Tetragonal Sc2Ag2Cr3WO16 from first principles

This crystal was derived from ScAgCr2O8 (I-4m2) by replacing 25% of the Cr by W in an ordered pattern.

How was it computed?
VASP relaxed the cell in HSE06, with PBE PAW potentials (O, Sc_sv, Cr_pv, Ag, W_sv), a 520 eV cutoff, Gaussian smearing of 0.02 eV, 25% exact exchange screened at 0.2 1/Å, and energies, forces and stresses corrected to twice the k-points along each axis by r2SCAN's change. A copy was also relaxed with r2SCAN (VASP).

Computing times, on virtual CPUs of a shared AMD EPYC server
Method | k-points | One run
HSE06 (VASP) | 2×2×2 | 15 min on 16 CPUs
r2SCAN (VASP) | 3×3×3 | 4.2 min on 4 CPUs
MS0 (VASP) | 3×3×3 | 5.7 min on 2 CPUs
r2SCAN+rVV10 (VASP) | 3×3×3 | 7.7 min on 2 CPUs
One run is the wall time to compute the 24-atom cell from scratch, at fixed geometry with those k-points, plus any analysis of its bands, orbitals and charges, which differs between methods. Semilocal runs correct the energies, forces and stresses of HSE06 (VASP) for a coarse k-mesh, and a single run's time leaves them out.

The properties listed below are for a state with no moment on Cr. Spin-orbit coupling is left out of the properties listed below, though the crystal holds W. The HSE06 k-mesh is coarse, which can put its gap about 0.1 eV off.

Where are the atoms?
The crystal is tetragonal (P-4m2). Its primitive cell in extended XYZ format, in Å:
24
Lattice="0 0 -6.1386 0 7.0933 0 7.0933 0 0" pbc="T T T"
O 0 1.492 -2.095
O 3.547 4.917 -5.24
O 1.492 0 -4.044
O 4.917 3.547 -0.899
O 3.547 2.176 -5.24
O 0 5.601 -2.095
O 2.176 3.547 -0.899
O 5.601 0 -4.044
O 0 2.301 -5.626
O 3.547 5.838 -2.616
O 5.838 3.547 -3.523
O 2.301 0 -0.513
O 0 4.792 -5.626
O 3.547 1.255 -2.616
O 1.255 3.547 -3.523
O 4.792 0 -0.513
Sc 3.547 0 -4.722
Sc 0 3.547 -1.417
W 0 0 -3.069
Cr 3.547 3.547 0
Cr 0 3.547 -4.554
Cr 3.547 0 -1.585
Ag 0 0 0
Ag 3.547 3.547 -3.069

What does the calculation predict?
Band gap (eV): HSE06 gives 2.46, r2SCAN gives 1.06
Formation energy (eV/atom): HSE06 gives −1.812, r2SCAN gives −2.046
Volume per atom (Å³): HSE06 gives 12.87, r2SCAN gives 12.77
Harmonic-mean electron mass (m_e): r2SCAN gives 1.772

In HSE06 the gap is direct in this ordered cell; the valence edge is mainly Ag d and O p.

What is known of its stability?
At 0 K, the machine-learned potential PET-MAD-S 1.6 finds it unstable against strain. Its HSE06 energy of mixing from ScAgCr2O8 and ScAgW2O8 in the I-4m2 structure is −21 meV/atom.